Relaxed structures: Sn3Si5

One point defect at a time was put into Sn3Si5: Si vacancy (site 2 of 5); Si vacancy (site 5 of 5); O interstitial. The perfect cell has 32 atoms. Its lattice was held, and the atoms relaxed.

Sn3Si5 (Pm), relaxed in r2SCAN:
{"group": "Pm", "cell": {"a": 5.877, "b": 4.143, "c": 8.272, "beta": 90.23}, "sites": [["Si", "1a", 0.2751, 0, 0.7669], ["Si", "1a", 0.5104, 0, 0.9951], ["Si", "1b", 0.7286, 0.5, 0.0073], ["Si", "1b", 0.7718, 0.5, 0.491], ["Si", "1b", 0.9646, 0.5, 0.2408], ["Sn", "1a", 0.2261, 0, 0.234], ["Sn", "1a", 0.5116, 0, 0.5055], ["Sn", "1b", 0.0118, 0.5, 0.7595]]}

A neutral Si vacancy (site 2 of 5) in Sn3Si5 (Pm), 32-atom cell, relaxed in r2SCAN:
31
Lattice="5.8605 0 -8.2608 5.8768 -8.2859 0.0116 -5.8768 -8.2859 -0.0116" pbc="T T T"
Sn 4.55 -8.286 -6.721
Sn 4.596 -12.416 -6.376
Si 6.136 -10.321 -6.377
Si 6.136 -6.251 -6.377
Sn 4.596 -4.156 -6.376
Si 0.234 -10.333 -6.298
Si 0.234 -6.239 -6.298
Sn -1.359 -8.286 -6.115
Si 1.448 -10.343 -4.273
Sn 3.014 -8.286 -4.278
Si 1.448 -6.229 -4.273
Si 7.2 -10.316 -4.237
Si 7.2 -6.256 -4.237
Sn 2.893 -12.496 -4.132
Sn 2.893 -4.076 -4.132
Sn -3.016 -8.286 -3.605
Sn -0.11 -14.355 -2.061
Sn 0.052 -9.952 -2.065
Sn 0.052 -6.62 -2.065
Sn -0.11 -2.217 -2.061
Si -1.564 -12.145 -1.994
Si 4.323 -8.286 -1.971
Si -1.564 -4.427 -1.994
Si -3.094 -8.286 -0.513
Si 2.928 -12.495 -0.103
Si 2.928 -4.077 -0.103
Si 1.708 -10.355 -0.008
Si -4.314 -10.349 -0.037
Si 2.989 -8.286 -0.001
Si -4.314 -6.223 -0.037
Si 1.708 -6.217 -0.008

A neutral Si vacancy (site 2 of 5) in Sn3Si5 (Pm), 32-atom cell, relaxed in PBEsol:
31
Lattice="5.8391 0 -8.2316 5.8562 -8.2626 0.0121 -5.8562 -8.2626 -0.0121" pbc="T T T"
Sn 4.531 -8.263 -6.723
Sn 4.585 -12.38 -6.356
Si 6.118 -10.286 -6.356
Si 6.118 -6.239 -6.356
Sn 4.585 -4.145 -6.356
Si 0.235 -10.297 -6.277
Si 0.235 -6.228 -6.277
Sn -1.365 -8.263 -6.083
Sn 3.01 -8.263 -4.27
Si 1.434 -10.309 -4.247
Si 7.179 -10.272 -4.218
Si 7.179 -6.254 -4.218
Si 1.434 -6.216 -4.247
Sn 2.878 -12.462 -4.118
Sn 2.878 -4.063 -4.118
Sn -2.974 -8.263 -3.552
Sn -0.11 -14.309 -2.052
Sn -0.11 -2.216 -2.052
Si -1.558 -12.1 -1.988
Sn 0.023 -9.899 -2.05
Si 4.312 -8.263 -1.964
Sn 0.023 -6.626 -2.05
Si -1.558 -4.425 -1.988
Si -3.064 -8.263 -0.548
Si 2.913 -12.459 -0.102
Si 2.913 -4.066 -0.102
Si -4.29 -10.314 -0.041
Si 1.701 -10.327 -0.016
Si 2.973 -8.263 0
Si -4.29 -6.212 -0.041
Si 1.701 -6.198 -0.016

A neutral Si vacancy (site 5 of 5) in Sn3Si5 (Pm), 32-atom cell, relaxed in r2SCAN:
31
Lattice="5.8605 0 -8.2608 5.8768 -8.2859 0.0116 -5.8768 -8.2859 -0.0116" pbc="T T T"
Si 8.636 -12.444 -8.218
Si 2.76 -8.271 -8.229
Si 8.758 -8.238 -8.18
Si 1.413 -6.214 -8.168
Si 8.758 -4.191 -8.18
Si 1.56 -10.381 -8.12
Si 7.437 -10.334 -8.108
Si 7.435 -6.214 -8.105
Sn 4.746 -12.788 -6.255
Sn -1.131 -7.927 -6.267
Si 6.033 -10.439 -6.195
Si 0.157 -10.276 -6.207
Sn 4.443 -8.324 -6.242
Si 6.012 -6.214 -6.214
Sn 4.443 -4.105 -6.242
Si 0.97 -6.214 -4.273
Si 1.319 -10.366 -4.159
Si 7.178 -6.214 -4.167
Sn 2.891 -16.538 -4.072
Sn 2.891 -12.463 -4.072
Si 7.196 -10.349 -4.148
Sn 2.711 -8.192 -4.025
Sn 2.711 -4.237 -4.025
Sn 5.754 -6.214 -1.967
Sn -0.12 -10.36 -1.928
Sn 5.756 -10.355 -1.916
Si 4.185 -8.268 -1.869
Sn -0.095 -6.214 -1.89
Si 4.185 -4.161 -1.869
Si 4.195 -12.452 -1.836
Si -1.682 -8.263 -1.848

A neutral Si vacancy (site 5 of 5) in Sn3Si5 (Pm), 32-atom cell, relaxed in PBEsol:
31
Lattice="5.8391 0 -8.2316 5.8562 -8.2626 0.0121 -5.8562 -8.2626 -0.0121" pbc="T T T"
Si 8.573 -12.42 -8.178
Si 2.717 -8.237 -8.19
Si 2.89 -12.447 -8.145
Si 1.563 -10.366 -8.084
Si 7.419 -10.291 -8.072
Si 8.746 -8.21 -8.133
Si 7.422 -6.197 -8.079
Si 1.329 -6.197 -8.048
Sn -1.043 -7.874 -6.259
Sn 4.813 -12.783 -6.247
Si 6.01 -10.394 -6.17
Si 0.154 -10.262 -6.182
Sn 4.417 -8.296 -6.225
Si 5.988 -6.197 -6.198
Sn 4.417 -4.098 -6.225
Si 0.892 -6.197 -4.34
Si 7.169 -6.197 -4.161
Sn 2.911 -16.497 -4.085
Sn 2.911 -12.422 -4.085
Si 1.308 -10.342 -4.138
Si 7.164 -10.314 -4.125
Sn 2.682 -8.151 -4.016
Sn 2.682 -4.243 -4.016
Sn 5.752 -6.197 -1.955
Sn -0.128 -10.325 -1.909
Sn 5.728 -10.331 -1.897
Si 4.167 -8.236 -1.867
Sn -0.087 -6.197 -1.903
Si 4.167 -4.158 -1.867
Si 4.164 -12.427 -1.82
Si -1.692 -8.229 -1.832

A neutral O interstitial in Sn3Si5 (Pm), 32-atom cell, relaxed in r2SCAN:
33
Lattice="5.8605 0 -8.2608 5.8768 -8.2859 0.0116 -5.8768 -8.2859 -0.0116" pbc="T T T"
Si 1.546 -6.196 -8.261
Si 7.422 -6.232 -8.25
Si 1.578 -10.357 -8.148
Si 5.832 -10.358 -6.634
Sn 4.45 -12.499 -6.464
Sn 4.452 -8.217 -6.463
Sn -1.348 -8.29 -6.385
Sn 4.529 -4.139 -6.373
Si 0.187 -10.357 -6.258
Si 0.188 -6.216 -6.32
Si 6.065 -6.212 -6.308
O 6.357 -10.362 -5.09
Si 1.329 -10.357 -4.218
Si 1.336 -6.224 -4.246
Si 7.213 -6.204 -4.235
Sn 2.92 -16.519 -4.088
Sn 2.876 -12.414 -4.145
Sn 2.876 -8.3 -4.145
Sn 2.922 -4.196 -4.087
Si 1.524 -2.072 -3.859
Si 4.266 -12.429 -1.965
Sn -0.096 -10.357 -2.043
Si 4.266 -8.285 -1.965
Sn -0.069 -6.212 -2.029
Sn 5.809 -6.217 -2.017
Si -1.605 -8.261 -1.944
Si 4.273 -4.168 -1.932
Sn -0.075 -2.071 -1.843
Si 2.871 -12.435 -0.092
Si 1.605 -10.357 -0.05
Si 2.871 -8.279 -0.092
Si -3.071 -8.249 -0.126
Si 2.804 -4.18 -0.116

A neutral O interstitial in Sn3Si5 (Pm), 32-atom cell, relaxed in PBEsol:
33
Lattice="5.8391 0 -8.2316 5.8562 -8.2626 0.0121 -5.8562 -8.2626 -0.0121" pbc="T T T"
Si 1.541 -6.174 -8.235
Si 7.397 -6.22 -8.223
Si 1.584 -10.328 -8.101
Si 5.802 -10.328 -6.606
Sn 4.435 -12.473 -6.46
Sn 4.436 -8.184 -6.46
Sn -1.335 -8.265 -6.377
Sn 4.521 -4.128 -6.364
Si 0.194 -6.2 -6.296
Si 6.05 -6.193 -6.284
Si 0.188 -10.328 -6.222
O 6.251 -10.331 -5.022
Si 1.325 -10.328 -4.184
Si 1.336 -6.21 -4.227
Si 7.193 -6.183 -4.215
Sn 2.911 -16.476 -4.092
Sn 2.874 -12.377 -4.142
Sn 2.874 -8.279 -4.142
Sn 2.911 -4.181 -4.091
Si 1.509 -2.066 -3.836
Si 4.258 -12.394 -1.966
Sn -0.091 -10.328 -2.01
Si 4.258 -8.262 -1.966
Sn -0.068 -6.199 -2.021
Sn 5.788 -6.195 -2.009
Si -1.602 -8.243 -1.947
Si 4.255 -4.151 -1.934
Sn -0.07 -2.065 -1.81
Si 2.864 -12.402 -0.098
Si 2.864 -8.254 -0.098
Si -3.072 -8.224 -0.139
Si 2.784 -4.17 -0.127
Si 1.616 -10.328 -0.029
